Relaxed structures: Ga2PSb

Films of Ga2PSb with (100) faces were cut to different thicknesses. Each has the bulk's composition, and bare surfaces. Indices refer to the conventional cell of the ordered crystal (Pmn21). The in-plane lattice was held at the bulk's, and all atoms relaxed.

Ga2PSb (Pmn21), relaxed in PBE (VASP):
{"group": "Pmn2_1", "cell": {"a": 4.127, "b": 7.176, "c": 6.777}, "sites": [["Ga", "2a", 0, 0.0669, 0.9802], ["Ga", "2a", 0, 0.3874, 0.5201], ["P", "2a", 0, 0.0694, 0.619], ["Sb", "2a", 0, 0.4121, 0.1309]]}

The (100) surface of Ga2PSb (Pmn21), 4.1 Å film, relaxed in PBE (VASP):
8
Lattice="7.1755 0 0 0 6.7769 0 0 0 15.064" pbc="T T F"
Sb 4.291 4.362 6.051
P 6.488 0.978 6.519
Ga 6.372 3.207 7.208
Ga 4.532 6.703 7.25
Ga 2.643 3.314 7.814
Ga 0.803 6.595 7.856
P 0.687 4.367 8.545
Sb 2.885 0.973 9.013

The (100) surface of Ga2PSb (Pmn21), 6.2 Å film, relaxed in PBE (VASP):
12
Lattice="7.1755 0 0 0 6.7769 0 0 0 17.1281" pbc="T T F"
Sb 4.082 4.242 6.128
P 6.779 0.895 6.455
Ga 4.688 6.714 6.816
Ga 6.347 3.14 6.984
Ga 0.395 0.009 8.564
Sb 2.942 0.978 8.564
Ga 2.978 3.686 8.564
P 0.58 4.316 8.564
Ga 6.347 3.14 10.144
Ga 4.688 6.714 10.312
P 6.779 0.895 10.673
Sb 4.082 4.242 11

The (100) surface of Ga2PSb (Pmn21), 8.3 Å film, relaxed in PBE (VASP):
16
Lattice="7.1755 0 0 0 6.7769 0 0 0 19.1921" pbc="T T F"
Sb 4.11 4.226 6.04
P 6.707 0.895 6.556
Ga 4.647 6.651 6.903
Ga 6.268 3.125 7.119
Ga 2.871 3.622 8.362
Sb 2.93 0.947 8.606
P 0.554 4.291 8.586
Ga 0.412 6.741 8.573
P 6.621 0.903 10.606
Ga 6.764 3.353 10.619
Sb 4.245 4.335 10.586
Ga 4.304 0.233 10.83
Ga 0.907 6.513 12.073
Ga 2.529 3.263 12.289
P 0.468 4.284 12.636
Sb 3.066 0.838 13.152
